ScTaP2 (R-3m)

This crystal was derived from ScZrP2 (R-3m) by replacing Zr by Ta.

r2SCAN: meta-GGA DFT (our DFT code), gave the structure
PBEsol: plane-wave DFT (our DFT code), relaxed for itself

Computing times, on virtual CPUs of a shared AMD EPYC server
Method | k-points | One run
r2SCAN (our DFT code) | 12×12×12 | 42 s on 1 CPU
PBEsol (our DFT code) | 12×12×12 | 21 s on 1 CPU
LAK (VASP) | 12×12×12 | not given
TM (VASP) | 12×12×12 | not given
HSE06 (our DFT code) | 10×10×10 | 27 s on 6 CPUs
HSEsol+SOC (our DFT code) | 10×10×10 | 91 s on 16 CPUs
One run is the wall time to compute the 4-atom cell from scratch, at fixed geometry with those k-points, plus any analysis of its bands, orbitals and charges, which differs between methods.

A machine-learned potential finds that this structure, once disturbed, distorts and gains at least 23 meV per atom. The formation energy's elemental references include orthorhombic P. The plasma energy is the unscreened one, from the bands' slopes on the Fermi surface, which was sampled on a fine grid of its own, and not on the k-mesh. It is not the plasmon's energy, which is shifted by transitions between bands. Among metals that have been measured, Drude fits to optical data mostly come within 10% of such values for simple and noble metals. They are up to about 40% lower for transition metals and their compounds, and lower still for strongly correlated ones. The mean over directions is a root mean square. Spin-orbit coupling can matter with Ta: in tests on metals with 5d elements, it lowered the plasma energy by 5% typically and 17% at most. The product ρλ of resistivity and mean free path follows from the Fermi surface alone, which was sampled on a fine grid of its own, and not on the k-mesh. It assumes one mean free path λ for all electrons, and gives neither ρ nor λ by itself. The smaller it is, the less resistivity a thin film's or wire's surfaces add. As a guide to real films it is rough: among metals that have been measured, fits to resistivity against thickness match it for some, and are larger for most, at times tenfold. The mean over directions is a harmonic one, and can be far from the value in any one direction: here the values in the basal plane and along c differ by a factor of up to 1.7. Spin-orbit coupling can matter with Ta: in tests on W and Pt, it raised ρλ by 10 to 25%.

data_ScTaP2
_symmetry_space_group_name_H-M 'R-3m'
_symmetry_Int_Tables_number 166
_cell_length_a 3.625
_cell_length_b 3.625
_cell_length_c 18.024
_cell_angle_alpha 90
_cell_angle_beta 90
_cell_angle_gamma 120
loop_
_atom_site_label
_atom_site_fract_x
_atom_site_fract_y
_atom_site_fract_z
P1 0 0 0.2466
Sc1 0 0 0
Ta1 0 0 0.5

Formation energy (eV/atom): r2SCAN gives −1.179, PBEsol gives −1.117
Volume per atom (Å³): r2SCAN gives 17.09, PBEsol gives 16.62
Drude plasma energy (mean over directions), in eV: r2SCAN gives 4.37, PBEsol gives 4.37
Resistivity times mean free path, ρλ (mean over directions), in 10⁻¹⁶ Ω m²: r2SCAN gives 15.9, PBEsol gives 15.5

It has no band gap in r2SCAN, and the states at the Fermi level are mainly Ta d and Sc d. It has none in HSE06 or HSEsol+SOC either.

At 0 K, PBEsol finds no imaginary vibration at the zone centre, though the machine-learned potential PET-OMAD-S finds it unstable, with imaginary vibration in a supercell of 32 atoms (down to 143i cm⁻¹).